Relaxed structures: Ba2SnO4

Biaxial strain was applied to Ba2SnO4 in the (110) plane. Positive strain is tensile. The atoms and the rest of the lattice relaxed, so that the only stress is the imposed one.

Ba2SnO4 (I4/mmm), relaxed in BLYP (SIESTA):
{"group": "I4/mmm", "cell": {"a": 4.301, "c": 13.547}, "sites": [["Ba", "4e", 0, 0, 0.355], ["O", "4c", 0, 0.5, 0], ["O", "4e", 0, 0, 0.1577], ["Sn", "2a", 0, 0, 0]]}

Ba2SnO4 (I4/mmm), -3% biaxial strain in the (110) plane, relaxed in PBEsol (VASP):
{"group": "Fmmm", "cell": {"a": 5.697, "b": 6.013, "c": 12.767}, "sites": [["Ba", "8i", 0, 0, 0.3542], ["O", "8e", 0.25, 0.25, 0], ["O", "8i", 0, 0, 0.1596], ["Sn", "4a", 0, 0, 0]]}

Ba2SnO4 (I4/mmm), -3% biaxial strain in the (110) plane, relaxed in BLYP (SIESTA):
{"group": "Fmmm", "cell": {"a": 5.9, "b": 6.218, "c": 13.142}, "sites": [["Ba", "8i", 0, 0, 0.3549], ["O", "8e", 0.25, 0.25, 0], ["O", "8i", 0, 0, 0.1597], ["Sn", "4a", 0, 0, 0]]}

Ba2SnO4 (I4/mmm), -1.5% biaxial strain in the (110) plane, relaxed in PBEsol (VASP):
{"group": "Fmmm", "cell": {"a": 5.785, "b": 5.941, "c": 12.965}, "sites": [["Ba", "8i", 0, 0, 0.354], ["O", "8e", 0.25, 0.25, 0], ["O", "8i", 0, 0, 0.1585], ["Sn", "4a", 0, 0, 0]]}

Ba2SnO4 (I4/mmm), -1.5% biaxial strain in the (110) plane, relaxed in BLYP (SIESTA):
{"group": "Fmmm", "cell": {"a": 5.992, "b": 6.147, "c": 13.345}, "sites": [["Ba", "8i", 0, 0, 0.3548], ["O", "8e", 0.25, 0.25, 0], ["O", "8i", 0, 0, 0.1587], ["Sn", "4a", 0, 0, 0]]}

Ba2SnO4 (I4/mmm), +1.5% biaxial strain in the (110) plane, relaxed in PBEsol (VASP):
{"group": "Fmmm", "cell": {"a": 5.811, "b": 5.962, "c": 13.36}, "sites": [["Ba", "8i", 0, 0, 0.3543], ["O", "8e", 0.25, 0.25, 0], ["O", "8i", 0, 0, 0.1562], ["Sn", "4a", 0, 0, 0]]}

Ba2SnO4 (I4/mmm), +1.5% biaxial strain in the (110) plane, relaxed in BLYP (SIESTA):
{"group": "Fmmm", "cell": {"a": 6.021, "b": 6.174, "c": 13.752}, "sites": [["Ba", "8i", 0, 0, 0.3554], ["O", "8e", 0.25, 0.25, 0], ["O", "8i", 0, 0, 0.1565], ["Sn", "4a", 0, 0, 0]]}

Ba2SnO4 (I4/mmm), +3% biaxial strain in the (110) plane, relaxed in PBEsol (VASP):
{"group": "Fmmm", "cell": {"a": 5.755, "b": 6.05, "c": 13.557}, "sites": [["Ba", "8i", 0, 0, 0.3549], ["O", "8e", 0.25, 0.25, 0], ["O", "8i", 0, 0, 0.1548], ["Sn", "4a", 0, 0, 0]]}

Ba2SnO4 (I4/mmm), +3% biaxial strain in the (110) plane, relaxed in BLYP (SIESTA):
{"group": "Fmmm", "cell": {"a": 5.963, "b": 6.265, "c": 13.955}, "sites": [["Ba", "8i", 0, 0, 0.356], ["O", "8e", 0.25, 0.25, 0], ["O", "8i", 0, 0, 0.1552], ["Sn", "4a", 0, 0, 0]]}

Ba2SnO4 (I4/mmm), +3% biaxial strain in the (110) plane, other dimensions held, relaxed in PBEsol (VASP):
{"group": "Fmmm", "cell": {"a": 5.873, "b": 6.05, "c": 13.557}, "sites": [["Ba", "8i", 0, 0, 0.3557], ["O", "8e", 0.25, 0.25, 0], ["O", "8i", 0, 0, 0.1544], ["Sn", "4a", 0, 0, 0]]}

Ba2SnO4 (I4/mmm), +3% biaxial strain in the (110) plane, other dimensions held, relaxed in BLYP (SIESTA):
{"group": "Fmmm", "cell": {"a": 6.083, "b": 6.265, "c": 13.955}, "sites": [["Ba", "8i", 0, 0, 0.3567], ["O", "8e", 0.25, 0.25, 0], ["O", "8i", 0, 0, 0.1549], ["Sn", "4a", 0, 0, 0]]}
